Relaxed structures: GeBi4Te7

In GeBi4Te7, one Te atom in 21 (site 2 of 4) was replaced by Si, S or Cl. All runs used one cell of 36 atoms, in which the atoms and the lattice relaxed.

Si substituting for Te (site 2 of 4) in GeBi4Te7 (P-3m1), 1 in 21, relaxed in r2SCAN+rVV10 (our DFT code):
{"group": "P31m", "cell": {"a": 7.515, "c": 23.948}, "sites": [["Bi", "3c", 0, 0.3107, 0.8363], ["Bi", "3c", 0, 0.334, 0.5902], ["Bi", "3c", 0, 0.6655, 0.1527], ["Bi", "3c", 0, 0.6657, 0.4171], ["Ge", "1a", 0, 0, 0.9951], ["Ge", "2b", "1/3", "2/3", 0.9956], ["Si", "1a", 0, 0, 0.7723], ["Te", "1a", 0, 0, 0.2269], ["Te", "1a", 0, 0, 0.5055], ["Te", "2b", "1/3", "2/3", 0.2265], ["Te", "2b", "1/3", "2/3", 0.5037], ["Te", "2b", "1/3", "2/3", 0.7707], ["Te", "3c", 0, 0.334, 0.3442], ["Te", "3c", 0, 0.335, 0.0674], ["Te", "3c", 0, 0.6681, 0.9307], ["Te", "3c", 0, 0.6741, 0.6639]]}

Si substituting for Te (site 2 of 4) in GeBi4Te7 (P-3m1), 1 in 21, relaxed in rVV10 (our DFT code):
{"group": "P31m", "cell": {"a": 7.695, "c": 23.98}, "sites": [["Bi", "3c", 0, 0.316, 0.8347], ["Bi", "3c", 0, 0.3339, 0.5898], ["Bi", "3c", 0, 0.6654, 0.415], ["Bi", "3c", 0, 0.6664, 0.1558], ["Ge", "1a", 0, 0, 0.9958], ["Ge", "2b", "1/3", "2/3", 0.996], ["Si", "1a", 0, 0, 0.7732], ["Te", "1a", 0, 0, 0.231], ["Te", "1a", 0, 0, 0.5054], ["Te", "2b", "1/3", "2/3", 0.2303], ["Te", "2b", "1/3", "2/3", 0.5029], ["Te", "2b", "1/3", "2/3", 0.7674], ["Te", "3c", 0, 0.3342, 0.3413], ["Te", "3c", 0, 0.3349, 0.0699], ["Te", "3c", 0, 0.6679, 0.9293], ["Te", "3c", 0, 0.6761, 0.6648]]}

Si substituting for Te (site 2 of 4) in GeBi4Te7 (P-3m1), 1 in 21, relaxed in LDA (CP2K):
{"group": "P31m", "cell": {"a": 7.457, "c": 23.192}, "sites": [["Bi", "3c", 0, 0.3059, 0.8332], ["Bi", "3c", 0, 0.336, 0.5915], ["Bi", "3c", 0, 0.6663, 0.1555], ["Bi", "3c", 0, 0.6668, 0.4157], ["Ge", "1a", 0, 0, 0.9946], ["Ge", "2b", "1/3", "2/3", 0.9958], ["Si", "1a", 0, 0, 0.7636], ["Te", "1a", 0, 0, 0.2332], ["Te", "1a", 0, 0, 0.5053], ["Te", "2b", "1/3", "2/3", 0.2322], ["Te", "2b", "1/3", "2/3", 0.5037], ["Te", "2b", "1/3", "2/3", 0.7669], ["Te", "3c", 0, 0.334, 0.3396], ["Te", "3c", 0, 0.3354, 0.0686], ["Te", "3c", 0, 0.6671, 0.9295], ["Te", "3c", 0, 0.6774, 0.6685]]}

S substituting for Te (site 2 of 4) in GeBi4Te7 (P-3m1), 1 in 21, relaxed in r2SCAN+rVV10 (our DFT code):
{"group": "P31m", "cell": {"a": 7.524, "c": 24.212}, "sites": [["Bi", "3c", 0, 0.3219, 0.8435], ["Bi", "3c", 0, 0.3343, 0.5869], ["Bi", "3c", 0, 0.6664, 0.4166], ["Bi", "3c", 0, 0.6666, 0.1524], ["Ge", "1a", 0, 0, 0.9991], ["Ge", "2b", "1/3", "2/3", 0.9975], ["S", "1a", 0, 0, 0.7888], ["Te", "1a", 0, 0, 0.224], ["Te", "1a", 0, 0, 0.502], ["Te", "2b", "1/3", "2/3", 0.2243], ["Te", "2b", "1/3", "2/3", 0.5011], ["Te", "2b", "1/3", "2/3", 0.7729], ["Te", "3c", 0, 0.3318, 0.0658], ["Te", "3c", 0, 0.3336, 0.3446], ["Te", "3c", 0, 0.6599, 0.9296], ["Te", "3c", 0, 0.6703, 0.6587]]}

S substituting for Te (site 2 of 4) in GeBi4Te7 (P-3m1), 1 in 21, relaxed in rVV10 (our DFT code):
{"group": "P31m", "cell": {"a": 7.694, "c": 24.081}, "sites": [["Bi", "3c", 0, 0.3204, 0.8398], ["Bi", "3c", 0, 0.3351, 0.5886], ["Bi", "3c", 0, 0.6665, 0.4152], ["Bi", "3c", 0, 0.6667, 0.1562], ["Ge", "1a", 0, 0, 0.9994], ["Ge", "2b", "1/3", "2/3", 0.9974], ["S", "1a", 0, 0, 0.783], ["Te", "1a", 0, 0, 0.2291], ["Te", "1a", 0, 0, 0.5019], ["Te", "2b", "1/3", "2/3", 0.2295], ["Te", "2b", "1/3", "2/3", 0.5011], ["Te", "2b", "1/3", "2/3", 0.7682], ["Te", "3c", 0, 0.3319, 0.0678], ["Te", "3c", 0, 0.3337, 0.3415], ["Te", "3c", 0, 0.659, 0.9272], ["Te", "3c", 0, 0.6711, 0.6618]]}

S substituting for Te (site 2 of 4) in GeBi4Te7 (P-3m1), 1 in 21, relaxed in LDA (CP2K):
{"group": "P31m", "cell": {"a": 7.478, "c": 23.276}, "sites": [["Bi", "3c", 0, 0.3332, 0.4151], ["Bi", "3c", 0, 0.3333, 0.1558], ["Bi", "3c", 0, 0.6642, 0.5893], ["Bi", "3c", 0, 0.6797, 0.8399], ["Ge", "1a", 0, 0, 0.9977], ["Ge", "2b", "1/3", "2/3", 0.9979], ["S", "1a", 0, 0, 0.7801], ["Te", "1a", 0, 0, 0.2306], ["Te", "1a", 0, 0, 0.5021], ["Te", "2b", "1/3", "2/3", 0.231], ["Te", "2b", "1/3", "2/3", 0.5014], ["Te", "2b", "1/3", "2/3", 0.7665], ["Te", "3c", 0, 0.3286, 0.6643], ["Te", "3c", 0, 0.3399, 0.9278], ["Te", "3c", 0, 0.6662, 0.3395], ["Te", "3c", 0, 0.6671, 0.0669]]}

Cl substituting for Te (site 2 of 4) in GeBi4Te7 (P-3m1), 1 in 21, relaxed in r2SCAN+rVV10 (our DFT code):
{"group": "P31m", "cell": {"a": 7.611, "c": 23.866}, "sites": [["Bi", "3c", 0, 0.3342, 0.5861], ["Bi", "3c", 0, 0.3472, 0.8482], ["Bi", "3c", 0, 0.6662, 0.1525], ["Bi", "3c", 0, 0.6664, 0.4154], ["Cl", "1a", 0, 0, 0.7887], ["Ge", "1a", 0, 0, 0.005], ["Ge", "2b", "1/3", "2/3", 0.9982], ["Te", "1a", 0, 0, 0.2234], ["Te", "1a", 0, 0, 0.5007], ["Te", "2b", "1/3", "2/3", 0.2235], ["Te", "2b", "1/3", "2/3", 0.5], ["Te", "2b", "1/3", "2/3", 0.7742], ["Te", "3c", 0, 0.3312, 0.0649], ["Te", "3c", 0, 0.3335, 0.3435], ["Te", "3c", 0, 0.6596, 0.9286], ["Te", "3c", 0, 0.6699, 0.6576]]}

Cl substituting for Te (site 2 of 4) in GeBi4Te7 (P-3m1), 1 in 21, relaxed in rVV10 (our DFT code):
{"group": "P31m", "cell": {"a": 7.769, "c": 23.901}, "sites": [["Bi", "3c", 0, 0.3348, 0.5874], ["Bi", "3c", 0, 0.3437, 0.8429], ["Bi", "3c", 0, 0.6661, 0.1577], ["Bi", "3c", 0, 0.667, 0.4147], ["Cl", "1a", 0, 0, 0.7811], ["Ge", "1a", 0, 0, 0.008], ["Ge", "2b", "1/3", "2/3", 0.9978], ["Te", "1a", 0, 0, 0.229], ["Te", "1a", 0, 0, 0.5006], ["Te", "2b", "1/3", "2/3", 0.2298], ["Te", "2b", "1/3", "2/3", 0.4998], ["Te", "2b", "1/3", "2/3", 0.7687], ["Te", "3c", 0, 0.33, 0.0673], ["Te", "3c", 0, 0.3338, 0.3416], ["Te", "3c", 0, 0.6543, 0.9252], ["Te", "3c", 0, 0.6706, 0.6596]]}

Cl substituting for Te (site 2 of 4) in GeBi4Te7 (P-3m1), 1 in 21, relaxed in LDA (CP2K):
{"group": "P31m", "cell": {"a": 7.553, "c": 23.029}, "sites": [["Bi", "3c", 0, 0.3352, 0.5878], ["Bi", "3c", 0, 0.3438, 0.8451], ["Bi", "3c", 0, 0.6664, 0.156], ["Bi", "3c", 0, 0.6667, 0.4137], ["Cl", "1a", 0, 0, 0.7813], ["Ge", "1a", 0, 0, 0.0038], ["Ge", "2b", "1/3", "2/3", 0.9987], ["Te", "1a", 0, 0, 0.23], ["Te", "1a", 0, 0, 0.5003], ["Te", "2b", "1/3", "2/3", 0.2301], ["Te", "2b", "1/3", "2/3", 0.4997], ["Te", "2b", "1/3", "2/3", 0.7684], ["Te", "3c", 0, 0.3323, 0.0663], ["Te", "3c", 0, 0.3336, 0.3383], ["Te", "3c", 0, 0.6602, 0.9274], ["Te", "3c", 0, 0.6701, 0.6623]]}
